LaY7O8H8 (P4mm)

This crystal was derived from LaOH (P4/nmm) by replacing 87.5% of the La by Y in an ordered pattern.

The geometry is from PBE (Quantum ESPRESSO, 40 Ry cutoff) under symmetry constraints. Single-point runs followed with the hybrid PBE0@PBE (GPAW) and r2SCAN+rVV10 (VASP). Values from the machine-learned potential MACE-MPA-0 follow a separate relaxation.

Computing times, on virtual CPUs of a shared server
Method | k-points | One run
PBE (Quantum ESPRESSO) | 4×3×3 | 3.2 min on 4 CPUs
r2SCAN+rVV10 (VASP) | 4×3×3 | not given
PBE0@PBE (GPAW) | 2×2×2 | not given
MACE-MPA-0 | n/a | under 1 s on 1 CPU
One run is the wall time to compute the 24-atom cell from scratch, at fixed geometry with those k-points, plus any analysis of its bands, orbitals and charges, which differs between methods.

The crystal is tetragonal, P4mm (No. 99), with a = 7.614 Å, c = 5.371 Å. Its sites are H 4f (0.275, 1/2, 0.754), 4e (0, 0.236, 0.253); O 4e (0, 0.275, 0.735), 4f (0.236, 1/2, 0.255); Y 4d (0.253, 0.253, 0.501), 1b (1/2, 1/2, 0.052), 2c (0, 1/2, 0.003); La 1a (0, 0, 0.951). La has 4 H at 2.42 and 4 O at 2.39 Å; Y has 4 H at 2.33 to 2.48 and 4 O at 2.24 to 2.31 Å.

Property | Method and value
Band gap (eV) | PBE gives 2.07, PBE0@PBE gives 3.94, r2SCAN+rVV10 gives 2.43
Formation energy (eV/atom) | PBE gives −2.269, MACE-MPA-0 gives −2.384
Volume per atom (Å³) | PBE gives 12.98, MACE-MPA-0 gives 12.91
Bulk modulus (GPa) | MACE-MPA-0 gives 113

In PBE the gap is indirect; the valence edge is mainly H s and O p; the conduction edge is mainly Y d.

At 0 K, MACE-MPA-0 finds no imaginary vibration in a supercell of 48 atoms. Its PBE energy of mixing from LaOH and YOH in the P4/nmm structure is +10 meV/atom.